Computed properties of Ag9In5 (P3m1)

The starting structure is that of Ag (P6_3/mmc), with 5/14 of the Ag replaced by In in one ordered arrangement.

Method
The geometry is from PBEsol (VASP, 450 eV cutoff) under symmetry constraints. Values from the machine-learned potential PET-OMAD-S follow a separate relaxation.

Computing times, on virtual CPUs of a shared server
Method | k-points | One run
PBEsol (VASP) | 11×11×1 | 4.6 min on 2 CPUs
PET-OMAD-S | n/a | under 1 s on 1 CPU
One run is the wall time to compute the 14-atom cell from scratch, at fixed geometry with those k-points, plus any analysis of its bands, orbitals and charges, which differs between methods.

The density of states is a broadened average over interpolated bands, and can be 20% or more from the value at the Fermi level itself.

Structure
The crystal is trigonal, P3m1 (No. 156), with a = 2.999 Å, c = 35.290 Å. Its sites are Ag 1a (0, 0, 0.0198), 1b (1/3, 2/3, 0.2530), 1a (0, 0, 0.3175), 1b (1/3, 2/3, 0.3820), 1b (1/3, 2/3, 0.6983), 1a (0, 0, 0.7626), 1b (1/3, 2/3, 0.8270), 1a (0, 0, 0.8911), 1b (1/3, 2/3, 0.9555); In 1b (1/3, 2/3, 0.0908), 1a (0, 0, 0.1824), 1a (0, 0, 0.4518), 1b (1/3, 2/3, 0.5398), 1a (0, 0, 0.6284).

Properties
Method | Formation energy (eV/atom) | Volume per atom (Å³) | Density of states within 0.4 eV of E_F (states/eV per atom)
PBEsol | 0.075 | 19.64 | 0.35
PET-OMAD-S | 0.067 | 19.45 | n/a

It has no band gap in PBEsol.

Stability
At 0 K, PET-OMAD-S finds a vibration that is very soft or unstable. In PBEsol it is unstable against its elements.